Orthorhombic EuHgSe2 from first principles

The starting structure is that of BaHgS2 (Pmc21), with Ba replaced by Eu, and S replaced by Se.

Method
VASP relaxed the atoms and the lattice in PBE+U, with PBE PAW potentials (Se, Eu, Hg), a 520 eV cutoff, Gaussian smearing of 0.05 eV, U = 6 eV on Eu f and 6×2×3 k-points along the computed cell's own vectors. The spins are collinear and spin–orbit coupling is left out, so no moment has an orbital part. An atom's moment is the part within a sphere round it, so the atoms' moments needn't add up to the cell's. In a test, a search of spin orders like the one below ended with antiparallel spins for three in four known antiferromagnets, and with parallel ones for seven in eight ferromagnets.

Computing times, on virtual CPUs of a shared server
Method | k-points | Work | Runs | Total CPU time
PBE+U (VASP) | 6×2×3 | 1 cell of 16 atoms, relaxed | 8 | 13 h
A total includes any relaxation, mostly from another method's geometry, and further runs for band edges, spin states, other properties or references, whose cells and meshes can differ.

The PBE+U formation energy is against the pure elements, each relaxed by the same method. It includes the fitted corrections of Wang et al. (2021) that the Materials Project uses: −0.472 eV for each Se. In a test on known compounds, such values lay typically 0.05 eV per atom from measured enthalpies, and over 0.18 in one case of ten. It doesn't show whether the crystal is stable against other compounds.

Structure
The crystal is orthorhombic (Pmc21). Its 16-atom cell in JSON:
{"lattice_angstrom": [[4.2299, 0.0, 0.0], [0.0, 14.7238, 0.0], [0.0, 0.0, 7.4806]], "species": ["Se", "Se", "Se", "Se", "Se", "Se", "Se", "Se", "Eu", "Eu", "Eu", "Eu", "Hg", "Hg", "Hg", "Hg"], "fractional": [[0.5, 0.5259, 0.4033], [0.5, 0.4741, 0.9033], [0.0, 0.2337, 0.8756], [0.0, 0.7663, 0.3756], [0.5, 0.2578, 0.383], [0.5, 0.9874, 0.734], [0.5, 0.0126, 0.234], [0.5, 0.7422, 0.883], [0.0, 0.8985, 0.005], [0.0, 0.6089, 0.6853], [0.0, 0.1015, 0.505], [0.0, 0.3911, 0.1853], [0.5, 0.3522, 0.6655], [0.5, 0.6478, 0.1655], [0.5, 0.1452, 0.0047], [0.5, 0.8548, 0.5047]]}

Spin moments in μB, in the same order of atoms:
PBE+U: 0.00 0.00 0.00 0.00 0.00 0.00 0.00 0.00 6.74 −6.74 −6.74 6.74 0.00 0.00 0.00 0.00

Results
Property | Method and value
Net spin moment of the 16-atom cell | PBE+U gives 0.00 μB
Formation energy | PBE+U gives −1.316 eV/atom
Volume | PBE+U gives 29.12 Å³ per atom

In PBE+U the state given has antiparallel spins that cancel, and a gap at the computed k-points. Its spins started with sizes of 7 μB on Eu. The crystal was first relaxed from a start with parallel spins, and two other patterns of signs were then tried at that geometry. The lower lay 2 meV per atom of Eu below the first state, so it was relaxed in its turn and is the one given. The first had parallel spins, with a net moment of 28.00 μB for this cell. So small a difference leaves the true order open. The relaxation kept the symmetry of the atoms and their starting spins. Any distortions of under 0.02 Å were then averaged out.